Relaxed structures: HgS2

In HgS2, every S atom was replaced by O or Se. Each began in the structure of HgS2, and the atoms and the lattice relaxed within its symmetry.

HgO2 (Pa-3), relaxed in PBE (VASP):
{"group": "Pa-3", "cell": {"a": 5.613}, "sites": [["Hg", "4a", 0, 0, 0], ["O", "8c", 0.0751, 0.5751, 0.9249]]}

HgSe2 (Pa-3), unstable to distortion according to a learned potential, relaxed in PBE (VASP):
{"group": "Pa-3", "cell": {"a": 6.87}, "sites": [["Hg", "4a", 0, 0, 0], ["Se", "8c", 0.0998, 0.5998, 0.9002]]}

HgSe2 (Pa-3), held on the lattice of HgS2, relaxed in PBE (VASP):
{"group": "Pa-3", "cell": {"a": 6.543}, "sites": [["Hg", "4a", 0, 0, 0], ["Se", "8c", 0.1039, 0.6039, 0.8961]]}
